Relaxed structures: Ga2AlN2P

The amount of Hg in Ga2AlN2P was varied, by putting it in place of one Ga atom (3-fold site) in cells of 48 and 12 atoms. In each cell the atoms and the lattice relaxed.

Ga2AlN2P (P63mc), relaxed in r2SCAN+SOC:
{"group": "P6_3mc", "cell": {"a": 3.365, "c": 16.714}, "sites": [["Al", "2b", "1/3", "2/3", 0.8329], ["Ga", "2b", "1/3", "2/3", 0.1849], ["Ga", "2b", "1/3", "2/3", 0.4805], ["N", "2b", "1/3", "2/3", 0.363], ["N", "2b", "1/3", "2/3", 0.7198], ["P", "2b", "1/3", "2/3", 0.0439]]}

Hg substituting for Ga (3-fold site) in Ga2AlN2P (P63mc), 6.25% Hg, relaxed in r2SCAN:
{"group": "P3m1", "cell": {"a": 6.726, "c": 16.92}, "sites": [["Al", "1a", 0, 0, 0.3329], ["Al", "1b", "1/3", "2/3", 0.8341], ["Al", "3d", 0.3347, 0.1673, 0.8335], ["Al", "3d", 0.5002, 0.0005, 0.3307], ["Ga", "1a", 0, 0, 0.98], ["Ga", "1b", "1/3", "2/3", 0.1846], ["Ga", "1b", "1/3", "2/3", 0.4792], ["Ga", "3d", 0.0008, 0.5004, 0.9812], ["Ga", "3d", 0.3327, 0.1664, 0.1852], ["Ga", "3d", 0.3432, 0.1716, 0.4762], ["Ga", "3d", 0.5032, 0.0063, 0.6895], ["Hg", "1a", 0, 0, 0.6712], ["N", "1a", 0, 0, 0.2205], ["N", "1a", 0, 0, 0.8653], ["N", "1b", "1/3", "2/3", 0.3622], ["N", "1b", "1/3", "2/3", 0.7217], ["N", "3d", 0.0009, 0.5004, 0.219], ["N", "3d", 0.0025, 0.5012, 0.8668], ["N", "3d", 0.3375, 0.1687, 0.3599], ["N", "3d", 0.3607, 0.1803, 0.7249], ["P", "1a", 0, 0, 0.5298], ["P", "1b", "1/3", "2/3", 0.0461], ["P", "3d", 0.0002, 0.5001, 0.5451], ["P", "3d", 0.3326, 0.1663, 0.0455]]}

Hg substituting for Ga (3-fold site) in Ga2AlN2P (P63mc), 6.25% Hg, relaxed in PBEsol:
{"group": "P3m1", "cell": {"a": 6.71, "c": 16.941}, "sites": [["Al", "1a", 0, 0, 0.3333], ["Al", "1b", "1/3", "2/3", 0.834], ["Al", "3d", 0.3345, 0.1673, 0.8335], ["Al", "3d", 0.5002, 0.0003, 0.3309], ["Ga", "1a", 0, 0, 0.9796], ["Ga", "1b", "1/3", "2/3", 0.1849], ["Ga", "1b", "1/3", "2/3", 0.4788], ["Ga", "3d", 0.0007, 0.5004, 0.9807], ["Ga", "3d", 0.3326, 0.1663, 0.1856], ["Ga", "3d", 0.343, 0.1715, 0.4759], ["Ga", "3d", 0.5028, 0.0056, 0.6893], ["Hg", "1a", 0, 0, 0.6722], ["N", "1a", 0, 0, 0.2205], ["N", "1a", 0, 0, 0.8651], ["N", "1b", "1/3", "2/3", 0.3622], ["N", "1b", "1/3", "2/3", 0.7213], ["N", "3d", 0.0009, 0.5004, 0.219], ["N", "3d", 0.0023, 0.5012, 0.8663], ["N", "3d", 0.3372, 0.1686, 0.3598], ["N", "3d", 0.3594, 0.1797, 0.7244], ["P", "1a", 0, 0, 0.5312], ["P", "1b", "1/3", "2/3", 0.0464], ["P", "3d", 0.0002, 0.5001, 0.5456], ["P", "3d", 0.3326, 0.1663, 0.046]]}

Hg substituting for Ga (3-fold site) in Ga2AlN2P (P63mc), 6.25% Hg, relaxed in r2SCAN+SOC:
{"group": "P3m1", "cell": {"a": 6.725, "c": 16.916}, "sites": [["Al", "1a", 0, 0, 0.3329], ["Al", "1b", "1/3", "2/3", 0.834], ["Al", "3d", 0.3346, 0.1673, 0.8335], ["Al", "3d", 0.5002, 0.0005, 0.3308], ["Ga", "1a", 0, 0, 0.98], ["Ga", "1b", "1/3", "2/3", 0.1846], ["Ga", "1b", "1/3", "2/3", 0.4792], ["Ga", "3d", 0.0008, 0.5004, 0.9812], ["Ga", "3d", 0.3327, 0.1664, 0.1852], ["Ga", "3d", 0.3428, 0.1714, 0.4763], ["Ga", "3d", 0.5031, 0.0062, 0.6893], ["Hg", "1a", 0, 0, 0.6713], ["N", "1a", 0, 0, 0.2205], ["N", "1a", 0, 0, 0.8653], ["N", "1b", "1/3", "2/3", 0.3622], ["N", "1b", "1/3", "2/3", 0.7216], ["N", "3d", 0.0008, 0.5004, 0.2191], ["N", "3d", 0.0024, 0.5012, 0.8667], ["N", "3d", 0.3373, 0.1687, 0.36], ["N", "3d", 0.3603, 0.1802, 0.7247], ["P", "1a", 0, 0, 0.5303], ["P", "1b", "1/3", "2/3", 0.0461], ["P", "3d", 0.0001, 0.5001, 0.545], ["P", "3d", 0.3327, 0.1663, 0.0455]]}

Hg substituting for Ga (3-fold site) in Ga2AlN2P (P63mc), 6.25% Hg, relaxed in HSE06:
{"group": "P3m1", "cell": {"a": 6.723, "c": 16.93}, "sites": [["Al", "1a", 0, 0, 0.3326], ["Al", "1b", "1/3", "2/3", 0.834], ["Al", "3d", 0.3346, 0.1673, 0.8334], ["Al", "3d", 0.5002, 0.0004, 0.3305], ["Ga", "1a", 0, 0, 0.9797], ["Ga", "1b", "1/3", "2/3", 0.185], ["Ga", "1b", "1/3", "2/3", 0.4786], ["Ga", "3d", 0.0008, 0.5004, 0.9809], ["Ga", "3d", 0.3327, 0.1664, 0.1855], ["Ga", "3d", 0.3427, 0.1714, 0.4757], ["Ga", "3d", 0.5031, 0.0063, 0.6902], ["Hg", "1a", 0, 0, 0.6726], ["N", "1a", 0, 0, 0.2204], ["N", "1a", 0, 0, 0.8652], ["N", "1b", "1/3", "2/3", 0.3619], ["N", "1b", "1/3", "2/3", 0.7217], ["N", "3d", 0.0008, 0.5004, 0.219], ["N", "3d", 0.0024, 0.5012, 0.8666], ["N", "3d", 0.3373, 0.1687, 0.3597], ["N", "3d", 0.3598, 0.1799, 0.7248], ["P", "1a", 0, 0, 0.5307], ["P", "1b", "1/3", "2/3", 0.0462], ["P", "3d", 0.0002, 0.5001, 0.5452], ["P", "3d", 0.3327, 0.1663, 0.0457]]}

Hg substituting for Ga (3-fold site) in Ga2AlN2P (P63mc), 25% Hg, relaxed in r2SCAN:
12
Lattice="-1.6898 -2.9268 0 -1.6898 2.9268 0 0 0 -17.4051" pbc="T T T"
Ga -1.69 -0.976 -17.143
N -1.69 -0.976 -15.232
Al -1.69 0.976 -14.635
N -1.69 0.976 -12.804
Hg -1.69 -0.976 -11.753
P -1.69 -0.976 -9.278
Ga -1.69 0.976 -8.155
N -1.69 0.976 -6.187
Al -1.69 -0.976 -5.696
N -1.69 -0.976 -3.805
Ga -1.69 0.976 -3.226
P -1.69 0.976 -0.867

Hg substituting for Ga (3-fold site) in Ga2AlN2P (P63mc), 25% Hg, relaxed in PBEsol:
12
Lattice="-1.6845 -2.9177 0 -1.6845 2.9177 0 0 0 -17.4042" pbc="T T T"
Ga -1.685 -0.973 -17.127
N -1.685 -0.973 -15.218
Al -1.685 0.973 -14.621
N -1.685 0.973 -12.784
Hg -1.685 -0.973 -11.761
P -1.685 -0.973 -9.304
Ga -1.685 0.973 -8.157
N -1.685 0.973 -6.189
Al -1.685 -0.973 -5.704
N -1.685 -0.973 -3.806
Ga -1.685 0.973 -3.232
P -1.685 0.973 -0.872

Hg substituting for Ga (3-fold site) in Ga2AlN2P (P63mc), 25% Hg, relaxed in r2SCAN+SOC:
12
Lattice="-1.6894 -2.9261 0 -1.6894 2.9261 0 0 0 -17.3815" pbc="T T T"
Ga -1.689 -0.975 -17.116
N -1.689 -0.975 -15.205
Al -1.689 0.975 -14.609
N -1.689 0.975 -12.776
Hg -1.689 -0.975 -11.741
P -1.689 -0.975 -9.275
Ga -1.689 0.975 -8.151
N -1.689 0.975 -6.183
Al -1.689 -0.975 -5.692
N -1.689 -0.975 -3.801
Ga -1.689 0.975 -3.222
P -1.689 0.975 -0.863

Hg substituting for Ga (3-fold site) in Ga2AlN2P (P63mc), 25% Hg, relaxed in HSE06:
12
Lattice="-1.6892 -2.9258 0 -1.6892 2.9258 0 0 0 -17.4076" pbc="T T T"
Ga -1.689 -0.975 -17.133
N -1.689 -0.975 -15.226
Al -1.689 0.975 -14.625
N -1.689 0.975 -12.795
Hg -1.689 -0.975 -11.791
P -1.689 -0.975 -9.293
Ga -1.689 0.975 -8.149
N -1.689 0.975 -6.184
Al -1.689 -0.975 -5.693
N -1.689 -0.975 -3.805
Ga -1.689 0.975 -3.235
P -1.689 0.975 -0.869
